Relaxed structures: CuWO4

Films of CuWO4 with (001) faces were cut to different thicknesses. Each has the bulk's composition, and bare surfaces. Indices refer to the conventional cell of the ordered crystal (P21/c). The in-plane lattice was held at the bulk's, and all atoms relaxed.

CuWO4 (P21/c), spin-polarized, not the ground state, relaxed in HSE06:
{"group": "P2_1/c", "cell": {"a": 5.386, "b": 4.642, "c": 5.59, "beta": 109.25}, "sites": [["Cu", "2a", 0, 0, 0], ["O", "4e", 0.1934, 0.7004, 0.9196], ["O", "4e", 0.357, 0.209, 0.1831], ["W", "2d", 0.5, 0, 0.5]]}

The (001) surface of CuWO4 (P21/c), 5.3 Å film, spin-polarized, not the ground state, relaxed in HSE06:
12
Lattice="5.3851 0 0 0 4.6421 0 0 0 17.5108" pbc="T T F"
O 2.402 3.487 6.099
O 4.985 3.33 6.945
O 1.612 1.061 7.192
Cu 3.476 4.615 7.161
W 1.265 2.793 7.272
O 4.23 0.962 8.589
O 1.752 3.283 8.922
W 4.718 0.472 10.239
O 4.371 3.382 10.318
Cu 2.507 2.294 10.35
O 0.997 1.009 10.565
O 3.581 1.166 11.412

The (001) surface of CuWO4 (P21/c), 5.3 Å film, spin-polarized, not the ground state, relaxed in PBEsol:
12
Lattice="5.3569 0 0 0 4.6356 0 0 0 17.5108" pbc="T T F"
O 2.386 3.49 6.089
O 4.936 3.325 6.966
O 1.603 1.046 7.226
Cu 3.427 4.594 7.183
W 1.258 2.799 7.3
O 4.219 0.97 8.541
O 1.732 3.288 8.969
W 4.694 0.481 10.21
Cu 2.524 2.276 10.328
O 4.349 3.364 10.285
O 1.015 1.007 10.545
O 3.565 1.172 11.421

The (001) surface of CuWO4 (P21/c), 5.3 Å film, spin-polarized, not the ground state, relaxed in r2SCAN:
12
Lattice="5.3676 0 0 0 4.6406 0 0 0 17.5108" pbc="T T F"
O 2.38 3.485 6.102
O 4.943 3.329 6.965
O 1.601 1.048 7.228
Cu 3.438 4.61 7.175
W 1.249 2.793 7.297
O 4.228 0.977 8.558
O 1.736 3.297 8.953
W 4.715 0.473 10.214
Cu 2.525 2.29 10.335
O 4.362 3.368 10.282
O 1.02 1.009 10.546
O 3.583 1.164 11.408

The (001) surface of CuWO4 (P21/c), 7.9 Å film, spin-polarized, not the ground state, relaxed in HSE06:
18
Lattice="5.3851 0 0 0 4.6421 0 0 0 20.1445" pbc="T T F"
O 2.1 3.638 6.54
O 4.859 2.979 6.692
Cu 3.623 4.549 7.301
W 1.035 2.595 7.454
O 2.181 1.223 7.577
O 5.005 0.85 8.382
O 1.062 3.322 9.153
O 3.767 3.611 9.624
W 5.205 0 10.072
Cu 2.512 2.321 10.072
O 1.258 1.031 10.521
O 3.963 1.321 10.991
O 0.02 3.792 11.763
O 2.844 3.419 12.568
W 3.99 2.048 12.691
Cu 1.402 0.093 12.843
O 0.166 1.663 13.452
O 2.925 1.004 13.604

The (001) surface of CuWO4 (P21/c), 7.9 Å film, spin-polarized, not the ground state, relaxed in PBEsol:
18
Lattice="5.3569 0 0 0 4.6356 0 0 0 20.1445" pbc="T T F"
O 2.02 3.611 6.584
O 4.776 2.975 6.762
Cu 3.572 4.468 7.312
W 0.99 2.5 7.506
O 2.248 1.191 7.619
O 5.03 0.829 8.345
O 1.026 3.265 9.201
O 3.707 3.632 9.618
W 5.178 0 10.072
Cu 2.499 2.318 10.072
O 1.292 1.003 10.526
O 3.973 1.371 10.943
O 5.326 3.807 11.8
O 2.751 3.445 12.525
W 4.009 2.136 12.639
Cu 1.427 0.168 12.832
O 0.223 1.661 13.383
O 2.979 1.024 13.561

The (001) surface of CuWO4 (P21/c), 7.9 Å film, spin-polarized, not the ground state, relaxed in r2SCAN:
18
Lattice="5.3676 0 0 0 4.6406 0 0 0 20.1445" pbc="T T F"
O 2.06 3.625 6.553
O 4.806 2.977 6.725
Cu 3.596 4.51 7.306
W 1.012 2.55 7.475
O 2.217 1.206 7.608
O 5.014 0.843 8.362
O 1.046 3.296 9.174
O 3.732 3.622 9.613
W 5.188 0 10.072
Cu 2.504 2.32 10.072
O 1.276 1.019 10.531
O 3.962 1.345 10.97
O 5.362 3.797 11.783
O 2.791 3.434 12.537
W 3.997 2.091 12.67
Cu 1.413 0.13 12.839
O 0.202 1.664 13.419
O 2.949 1.015 13.592

The (001) surface of CuWO4 (P21/c), 10.5 Å film, spin-polarized, not the ground state, relaxed in HSE06:
24
Lattice="5.3851 0 0 0 4.6421 0 0 0 22.7782" pbc="T T F"
O 2.166 3.661 6.393
O 4.882 3.088 6.676
Cu 3.599 4.604 7.173
W 1.089 2.698 7.386
O 2.099 1.229 7.46
O 4.919 0.918 8.321
O 1.089 3.333 9.087
O 3.799 3.584 9.645
W 5.053 0.197 9.972
Cu 2.48 2.341 10.198
O 1.28 0.893 10.516
O 4.028 1.308 11.008
O 0.04 3.629 11.77
O 2.788 3.214 12.262
Cu 1.587 0.02 12.58
W 4.399 2.518 12.806
O 0.268 1.263 13.133
O 2.979 1.012 13.691
O 4.534 3.239 14.457
O 1.968 3.55 15.318
W 2.979 0.376 15.392
Cu 0.468 2.283 15.606
O 4.571 0.767 16.102
O 1.901 1.34 16.385

The (001) surface of CuWO4 (P21/c), 10.5 Å film, spin-polarized, not the ground state, relaxed in PBEsol:
24
Lattice="5.3569 0 0 0 4.6356 0 0 0 22.7782" pbc="T T F"
O 2.04 3.688 6.488
O 4.784 3.066 6.758
Cu 3.549 4.542 7.227
W 1.025 2.617 7.475
O 2.21 1.251 7.555
O 4.976 0.903 8.291
O 1.031 3.301 9.176
O 3.726 3.624 9.665
W 5.052 0.196 9.983
Cu 2.471 2.35 10.205
O 1.316 0.903 10.53
O 4.034 1.373 11.003
O 0.013 3.69 11.775
O 2.73 3.221 12.249
Cu 1.575 0.032 12.574
W 4.351 2.514 12.795
O 0.32 1.306 13.113
O 3.015 0.983 13.602
O 4.427 3.221 14.488
O 1.836 3.569 15.223
W 3.021 0.3 15.303
Cu 0.498 2.224 15.551
O 4.619 0.748 16.02
O 2.006 1.37 16.29

The (001) surface of CuWO4 (P21/c), 10.5 Å film, spin-polarized, not the ground state, relaxed in r2SCAN:
24
Lattice="5.3676 0 0 0 4.6406 0 0 0 22.7782" pbc="T T F"
O 2.111 3.668 6.427
O 4.828 3.077 6.712
Cu 3.573 4.573 7.199
W 1.06 2.66 7.425
O 2.154 1.232 7.518
O 4.942 0.917 8.302
O 1.064 3.323 9.126
O 3.761 3.602 9.642
W 5.048 0.202 9.974
Cu 2.475 2.348 10.197
O 1.297 0.904 10.527
O 4.02 1.336 11.007
O 0.034 3.657 11.771
O 2.757 3.224 12.252
Cu 1.579 0.028 12.581
W 4.374 2.523 12.804
O 0.294 1.282 13.136
O 2.99 1.002 13.652
O 4.48 3.238 14.477
O 1.9 3.552 15.26
W 2.994 0.34 15.353
Cu 0.481 2.253 15.579
O 4.594 0.757 16.066
O 1.943 1.348 16.351
